Relaxed structures: In6AlP7

In In6AlP7, one In atom in 12 (site 3 of 3) was replaced by Si, Ga or Pb. All runs used one cell of 28 atoms, in which the atoms and the lattice relaxed.

In6AlP7 (C2), relaxed in r2SCAN:
{"group": "C2", "cell": {"a": 13.055, "b": 5.842, "c": 9.237, "beta": 98.14}, "sites": [["Al", "2b", 0, 0.8563, 0.5], ["In", "4c", 0.0705, 0.3575, 0.2212], ["In", "4c", 0.1412, 0.8578, 0.9259], ["In", "4c", 0.2136, 0.3564, 0.6404], ["P", "2a", 0, 0.1148, 0], ["P", "4c", 0.069, 0.6208, 0.7013], ["P", "4c", 0.1359, 0.0897, 0.4338], ["P", "4c", 0.2133, 0.6072, 0.1428]]}

In6AlP7 (started in C2), relaxed in PBEsol (doubtful: it relaxed to a cell whose proportions differ from the given one's by over 8%):
28
Lattice="6.4998 -2.9082 -0.0008 5.1987 2.9081 9.1021 -6.4994 -8.7238 0.0004" pbc="T T T"
P 0.001 -10.964 0
P 0 -5.148 0
In -1.932 -6.643 0.674
In 4.568 -3.735 0.673
P 2.588 -8.101 1.299
P 2.588 -2.285 1.299
In 0.629 -9.553 2.013
In 0.629 -3.737 2.013
P -1.285 -8.024 2.714
P 5.214 -5.116 2.714
In 3.256 -6.651 3.271
In 3.256 -0.835 3.272
P 1.208 -5.291 3.947
P 7.707 -2.383 3.946
Al -0.65 -6.651 4.551
Al 5.849 -3.743 4.551
P 3.992 -8.199 5.155
P 3.992 -2.383 5.155
In 1.943 -3.743 5.83
In 8.442 -0.835 5.829
P 6.485 -5.117 6.388
P 6.485 0.699 6.388
In 4.569 -6.645 7.089
In 4.569 -0.829 7.089
P 2.612 -5.193 7.803
P 9.112 -2.285 7.802
In 0.631 -6.643 8.429
In 7.131 -3.735 8.428

Si substituting for In (site 3 of 3) in In6AlP7 (C2), 1 in 12, relaxed in r2SCAN:
28
Lattice="6.5135 -2.8999 0.0232 5.2314 2.8735 9.1088 -6.5099 -8.6916 0.0059" pbc="T T T"
P -0.047 -5.142 0.029
P 0.048 -10.769 0.191
In -1.942 -6.691 0.698
In 4.602 -3.689 0.719
P 2.579 -2.277 1.309
P 2.444 -8.252 1.397
Si 0.645 -9.538 2.032
In 0.625 -3.738 2.032
P -1.089 -8.14 2.672
P 5.199 -5.131 2.737
In 3.287 -0.809 3.244
In 3.252 -6.709 3.326
P 7.69 -2.245 3.795
P 1.23 -5.296 3.961
Al 5.857 -3.691 4.508
Al -0.583 -6.692 4.555
P 4.005 -2.348 5.148
P 4.06 -8.251 5.194
In 1.965 -3.721 5.828
In 8.457 -0.847 5.856
P 6.537 -5.039 6.361
P 6.504 0.701 6.442
In 4.653 -6.615 7.109
In 4.581 -0.837 7.119
P 2.642 -5.198 7.787
P 9.125 -2.293 7.859
In 0.651 -6.589 8.49
In 7.134 -3.78 8.508

Si substituting for In (site 3 of 3) in In6AlP7 (C2), 1 in 12, relaxed in PBEsol (doubtful: it relaxed to a cell whose proportions differ from the given one's by over 8%):
28
Lattice="6.484 -2.8903 0.0209 5.2045 2.8635 9.0637 -6.4791 -8.66 0.0071" pbc="T T T"
P -0.048 -5.124 0.03
P 0.048 -10.734 0.182
In -1.933 -6.67 0.693
In 4.581 -3.677 0.71
P 2.566 -2.272 1.3
P 2.443 -8.219 1.389
Si 0.646 -9.503 2.018
In 0.622 -3.724 2.023
P -1.085 -8.111 2.656
P 5.172 -5.118 2.717
In 3.272 -0.806 3.222
In 3.237 -6.686 3.313
P 7.663 -2.237 3.773
P 1.227 -5.274 3.941
Al -0.582 -6.668 4.534
Al 5.831 -3.675 4.479
P 3.983 -2.336 5.121
P 4.037 -8.219 5.176
In 1.955 -3.706 5.8
In 8.413 -0.843 5.828
P 6.509 -5.02 6.331
P 6.47 0.693 6.416
In 4.634 -6.586 7.074
In 4.554 -0.836 7.085
P 2.628 -5.181 7.746
P 9.077 -2.288 7.818
In 0.645 -6.565 8.449
In 7.096 -3.768 8.47

Ga substituting for In (site 3 of 3) in In6AlP7 (C2), 1 in 12, relaxed in r2SCAN:
28
Lattice="6.4961 -2.9041 0.0041 5.202 2.9026 9.0903 -6.4956 -8.7111 -0.0029" pbc="T T T"
P -0.024 -5.155 0.013
P 0.034 -10.855 0.102
In -1.942 -6.672 0.698
In 4.584 -3.699 0.673
P 2.581 -2.278 1.297
P 2.498 -8.197 1.35
Ga 0.634 -9.54 2.005
In 0.625 -3.734 2.012
P -1.163 -8.096 2.679
P 5.192 -5.12 2.707
In 3.266 -0.798 3.242
In 3.239 -6.682 3.275
P 7.682 -2.295 3.826
P 1.208 -5.292 3.945
Al -0.628 -6.677 4.531
Al 5.853 -3.703 4.503
P 3.992 -2.358 5.129
P 4.015 -8.219 5.165
In 1.95 -3.725 5.813
In 8.421 -0.842 5.811
P 6.496 -5.07 6.354
P 6.479 0.71 6.405
In 4.602 -6.628 7.092
In 4.564 -0.831 7.088
P 2.621 -5.186 7.779
P 9.094 -2.286 7.807
In 0.624 -6.599 8.44
In 7.12 -3.764 8.464

Ga substituting for In (site 3 of 3) in In6AlP7 (C2), 1 in 12, relaxed in PBEsol (doubtful: it relaxed to a cell whose proportions differ from the given one's by over 8%):
28
Lattice="6.4686 -2.8921 0.0034 5.1789 2.8905 9.0515 -6.4677 -8.6742 -0.0025" pbc="T T T"
P -0.023 -5.132 0.012
P 0.034 -10.811 0.099
In -1.933 -6.643 0.694
In 4.566 -3.684 0.667
P 2.49 -8.162 1.343
P 2.571 -2.269 1.292
Ga 0.633 -9.5 1.995
In 0.623 -3.718 2.004
P -1.159 -8.064 2.664
P 5.168 -5.101 2.691
In 3.252 -0.794 3.227
In 3.225 -6.654 3.26
P 7.654 -2.284 3.809
P 1.206 -5.266 3.928
Al -0.628 -6.648 4.511
Al 5.83 -3.687 4.483
P 3.992 -8.182 5.144
P 3.971 -2.346 5.108
In 1.941 -3.709 5.79
In 8.383 -0.839 5.787
P 6.469 -5.05 6.331
P 6.451 0.705 6.381
In 4.582 -6.601 7.061
In 4.543 -0.827 7.057
P 2.61 -5.165 7.747
P 9.054 -2.277 7.773
In 0.621 -6.571 8.405
In 7.09 -3.748 8.429

Pb substituting for In (site 3 of 3) in In6AlP7 (C2), 1 in 12, spin-polarized, relaxed in r2SCAN:
28
Lattice="6.5553 -2.9416 -0.0068 5.2284 2.9275 9.1832 -6.5535 -8.8209 0.0226" pbc="T T T"
In -1.94 -6.685 0.662
In 4.595 -3.802 0.693
P 2.698 -8.079 1.251
P 2.609 -2.318 1.309
In 0.632 -3.782 2.034
Pb 0.644 -9.655 2.077
P -1.433 -8.023 2.786
P 5.275 -5.167 2.756
In 3.293 -6.699 3.302
In 3.274 -0.892 3.325
P 1.203 -5.358 3.985
P 7.789 -2.534 4.121
Al -0.681 -6.702 4.616
Al 5.885 -3.84 4.643
P 4.008 -8.273 5.195
P 4.031 -2.449 5.221
In 1.948 -3.807 5.893
In 8.526 -0.841 5.884
P 6.531 0.694 6.407
P 6.519 -5.224 6.471
In 4.602 -0.842 7.146
In 4.574 -6.739 7.164
P 2.614 -5.265 7.891
P 9.197 -2.305 7.858
In 0.634 -6.758 8.502
In 7.191 -3.746 8.452
P 5.204 -8.238 9.122
P 5.247 -2.265 9.172

Pb substituting for In (site 3 of 3) in In6AlP7 (C2), 1 in 12, spin-polarized, relaxed in PBEsol (doubtful: it relaxed to a cell whose proportions differ from the given one's by over 8%):
28
Lattice="6.529 -2.9283 -0.0063 5.2092 2.9168 9.1418 -6.5266 -8.7797 0.018" pbc="T T T"
In -1.931 -6.655 0.657
In 4.574 -3.786 0.688
P 2.681 -8.049 1.249
P 2.599 -2.308 1.303
In 0.631 -3.763 2.024
Pb 0.638 -9.611 2.059
P 5.255 -5.145 2.738
P -1.42 -7.991 2.768
In 3.282 -6.667 3.285
In 3.262 -0.886 3.307
P 1.206 -5.328 3.964
P 7.76 -2.509 4.092
Al -0.673 -6.668 4.595
Al 5.862 -3.817 4.619
P 3.992 -8.23 5.17
P 4.011 -2.431 5.198
In 1.943 -3.786 5.866
In 8.494 -0.833 5.857
P 6.497 -5.199 6.442
P 6.508 0.688 6.384
In 4.557 -6.703 7.128
In 4.584 -0.835 7.114
P 9.16 -2.294 7.822
P 2.606 -5.238 7.854
In 7.161 -3.728 8.414
In 0.634 -6.724 8.461
P 5.185 -8.198 9.077
P 5.227 -2.252 9.131
